Relaxed structures: HfWCSi

Hydrostatic pressure was applied to HfWCSi. The atoms and the lattice relaxed at each pressure.

HfWCSi (R3m), at 5 GPa, relaxed in r2SCAN (VASP):
{"group": "R3m", "cell": {"a": 3.217, "c": 18.607}, "sites": [["C", "3a", 0, 0, 0.2447], ["Hf", "3a", 0, 0, 0.9779], ["Si", "3a", 0, 0, 0.7575], ["W", "3a", 0, 0, 0.5199]]}

HfWCSi (R3m), at 5 GPa, relaxed in PBEsol (VASP):
{"group": "R3m", "cell": {"a": 3.167, "c": 18.893}, "sites": [["C", "3a", 0, 0, 0.7553], ["Hf", "3a", 0, 0, 0.0222], ["Si", "3a", 0, 0, 0.2432], ["W", "3a", 0, 0, 0.4793]]}

HfWCSi (R3m), at 10 GPa, relaxed in r2SCAN (VASP):
{"group": "R3m", "cell": {"a": 3.193, "c": 18.49}, "sites": [["C", "3a", 0, 0, 0.7552], ["Hf", "3a", 0, 0, 0.0215], ["Si", "3a", 0, 0, 0.2428], ["W", "3a", 0, 0, 0.4804]]}

HfWCSi (R3m), at 10 GPa, relaxed in PBEsol (VASP):
{"group": "R3m", "cell": {"a": 3.143, "c": 18.777}, "sites": [["C", "3a", 0, 0, 0.7552], ["Hf", "3a", 0, 0, 0.0217], ["Si", "3a", 0, 0, 0.2435], ["W", "3a", 0, 0, 0.4796]]}

HfWCSi (R3m), at 20 GPa, relaxed in r2SCAN (VASP):
{"group": "R3m", "cell": {"a": 3.149, "c": 18.296}, "sites": [["C", "3a", 0, 0, 0.7549], ["Hf", "3a", 0, 0, 0.0207], ["Si", "3a", 0, 0, 0.2434], ["W", "3a", 0, 0, 0.481]]}

HfWCSi (R3m), at 20 GPa, relaxed in PBEsol (VASP):
{"group": "R3m", "cell": {"a": 3.1, "c": 18.59}, "sites": [["C", "3a", 0, 0, 0.2451], ["Hf", "3a", 0, 0, 0.9791], ["Si", "3a", 0, 0, 0.756], ["W", "3a", 0, 0, 0.5198]]}
